Relaxed structures: Pb2ZrTiO6

In Pb2ZrTiO6, every Ti atom was replaced by Nb, Ru or Sn. Each began in the structure of Pb2ZrTiO6, and the atoms and the lattice relaxed within its symmetry.

Pb2ZrTiO6 (P4/mmm), unstable to distortion according to a learned potential, relaxed in PBE (VASP):
{"group": "P4/mmm", "cell": {"a": 4.101, "c": 8.114}, "sites": [["O", "2e", 0, 0.5, 0.5], ["O", "2f", 0, 0.5, 0], ["O", "2h", 0.5, 0.5, 0.2372], ["Pb", "2g", 0, 0, 0.2357], ["Ti", "1c", 0.5, 0.5, 0], ["Zr", "1d", 0.5, 0.5, 0.5]]}

Pb2ZrNbO6 (P4/mmm), unstable to distortion according to a learned potential, relaxed in PBE (VASP):
{"group": "P4/mmm", "cell": {"a": 4.136, "c": 8.278}, "sites": [["Nb", "1c", 0.5, 0.5, 0], ["O", "2e", 0, 0.5, 0.5], ["O", "2f", 0, 0.5, 0], ["O", "2h", 0.5, 0.5, 0.2434], ["Pb", "2g", 0, 0, 0.2506], ["Zr", "1d", 0.5, 0.5, 0.5]]}
